Relaxed structures: BaSrAl8

In BaSrAl8, one Al atom in 24 (site 3 of 3) was replaced by Zn or In. All runs used one cell of 30 atoms, in which the atoms and the lattice relaxed.

Zn substituting for Al (site 3 of 3) in BaSrAl8 (C2/m), 1 in 24, relaxed in PBE (GPAW):
30
Lattice="-6.4629 0 6.4258 3.0655 -5.7038 6.26 3.0655 5.7038 6.26" pbc="T T T"
Ba -0.004 -0.001 0.006
Zn -0.055 -1.295 3.158
Al -0.055 1.295 3.158
Al 1.459 -2.855 4.671
Al 1.493 2.88 4.702
Al 3.052 -1.344 6.247
Ba -0.107 -0.001 6.309
Al 3.06 1.337 6.271
Al -3.287 -1.359 6.371
Al -3.287 1.327 6.371
Al -1.713 -2.898 7.919
Al 1.462 -2.824 7.873
Al 1.496 2.848 7.904
Al -1.729 2.882 7.913
Sr 3.01 -0.018 9.418
Al -0.167 -1.334 9.474
Sr -3.357 -0.014 9.528
Al -0.155 1.342 9.472
Sr -0.151 5.69 9.473
Al 1.4 -2.885 11.023
Al 1.437 2.911 10.985
Al -1.779 -2.822 11.088
Al -1.795 2.806 11.082
Al 2.969 -1.344 12.589
Ba -0.221 0.008 12.631
Al 2.961 1.337 12.565
Al -1.843 -2.885 14.238
Al -1.879 2.911 14.276
Al -0.275 -1.334 15.787
Al -0.287 1.342 15.789

In substituting for Al (site 3 of 3) in BaSrAl8 (C2/m), 1 in 24, relaxed in PBE (GPAW):
30
Lattice="-6.481 0 6.5024 3.0886 -5.7028 6.3505 3.0886 5.7028 6.3505" pbc="T T T"
In -0.051 -1.36 3.201
Al -0.051 1.408 3.201
Al 1.596 -2.924 4.848
Al 1.526 2.899 4.786
Ba -0.105 -0.005 6.416
Al -3.291 -1.307 6.452
Al -3.291 1.361 6.452
Al 1.392 2.779 7.904
Al -1.729 -2.873 8.017
Al 1.461 -2.804 7.965
Al -1.703 2.874 8.024
Sr -0.161 -5.683 9.612
Al -0.178 -1.34 9.598
Sr -3.333 0.02 9.642
Sr 3.038 0.03 9.551
Al -0.169 1.322 9.605
Al 1.4 -2.852 11.178
Al -1.791 -2.829 11.23
Al -1.765 2.83 11.237
Al 1.334 2.821 11.254
Al 2.969 -1.334 12.737
Ba -0.203 -0.027 12.802
Al -3.389 1.34 12.839
Al 2.984 1.34 12.765
Al -3.374 -1.334 12.868
Al -1.805 -2.852 14.427
Al -1.739 2.821 14.351
Al -0.227 -1.34 16.006
Al -0.236 1.322 15.999
Ba -0.3 -0.005 19.188
